Hexagonal InAlO2 from first principles

The starting structure is that of CuGaO2 (P6_3/mmc), with Cu replaced by In and Ga replaced by Al.

PBEsol: plane-wave DFT (Quantum ESPRESSO), gave the structure
MACE-MPA-0: machine-learned potential, relaxed for itself

Computing times, on virtual CPUs of a shared server
Method | k-points | One run
PBEsol (Quantum ESPRESSO) | 9×9×2 | 7.1 min on 1 CPU
HSE06 (VASP) | 5×5×1 | not given
MACE-MPA-0 | n/a | under 1 s on 1 CPU
One run is the wall time to compute the 8-atom cell from scratch, at fixed geometry with those k-points, plus any analysis of its bands, orbitals and charges, which differs between methods.

The crystal is hexagonal, P63/mmc (No. 194), with a = 2.898 Å, c = 12.870 Å. Its sites are O 4f (1/3, 2/3, 0.0746); Al 2a (0, 0, 0); In 2c (1/3, 2/3, 1/4). Al has 6 O at 1.93 Å.

Property | Method and value
Formation energy (eV/atom) | PBEsol gives −2.223, MACE-MPA-0 gives −2.211
Volume per atom (Å³) | PBEsol gives 11.70, MACE-MPA-0 gives 12.52
Bulk modulus (GPa) | MACE-MPA-0 gives 135
Highest TO phonon at Γ (cm⁻¹) | PBEsol gives 667, MACE-MPA-0 gives 589

It has no band gap in PBEsol.

At 0 K, PBEsol finds no imaginary vibration at the zone centre.